Crystal record: Cu4AgIn (Cmmm)

Cu4AgIn was built from Au4AgIn (C2/m) by replacing Au by Cu.

Method
Structure relaxed by PBEsol in our DFT code. Relaxed separately: the hybrid HSE06 (our DFT code) and the hybrid HISS+SOC (our DFT code).

Computing times, on virtual CPUs of a shared AMD EPYC server
Method | k-points | One run
PBEsol (our DFT code) | 9×9×8 | 52 s on 1 CPU
r2SCAN (our DFT code) | 9×9×8 | 45 s on 1 CPU
OFR2 (VASP) | 9×9×8 | not given
HSE06 (our DFT code) | 7×7×7 | 58 s on 4 CPUs
HISS+SOC (our DFT code) | 7×7×7 | 2.7 min on 16 CPUs
One run is the wall time to compute the 6-atom cell from scratch, at fixed geometry with those k-points, plus any analysis of its bands, orbitals and charges, which differs between methods.

The cell's proportions changed by 39% as it relaxed. PBEsol: This metal's shear constants change too much with the k-mesh or smearing to give. HSE06 tends to make a metal's bands too wide and its moments too large, so a GGA is often nearer to measurement. HISS+SOC tends to make a metal's bands too wide and its moments too large, so a GGA is often nearer to measurement. HISS is a doubly range-separated hybrid on PBE, with exact exchange only at middle range. The density of states is a broadened average over interpolated bands, and can be 20% or more from the value at the Fermi level itself.

Structure
The crystal is orthorhombic (Cmmm). Its primitive cell in JSON:
{"lattice_angstrom": [[2.0944, -4.6046, 0.3195], [2.0944, 4.6046, 0.3195], [-0.6369, 0.0, 4.177]], "species": ["Ag", "In", "Cu", "Cu", "Cu", "Cu"], "fractional": [[0.0, 0.0, 0.0], [0.5, 0.5, 0.5], [0.6824, 0.3176, 0.0], [0.3176, 0.6824, 0.0], [0.8184, 0.1816, 0.5], [0.1816, 0.8184, 0.5]]}

Stability
At 0 K, PBEsol finds it unstable, with imaginary vibration at the zone centre (down to 27i cm⁻¹). In PBEsol it is unstable against its elements.

Properties
Formation energy (eV/atom): PBEsol gives 0.033, HSE06 gives −0.011
Volume per atom (Å³): PBEsol gives 13.74, HSE06 gives 14.47, HISS+SOC gives 14.37
Bulk modulus (GPa): PBEsol gives 134, HSE06 gives 106
Density of states at E_F (states/eV per atom): PBEsol gives 0.31, HSE06 gives 0.24, HISS+SOC gives 0.23
Highest phonon at Γ (cm⁻¹): PBEsol gives 223, HSE06 gives 200

It has no band gap in PBEsol. It has none in HSE06 or HISS+SOC either.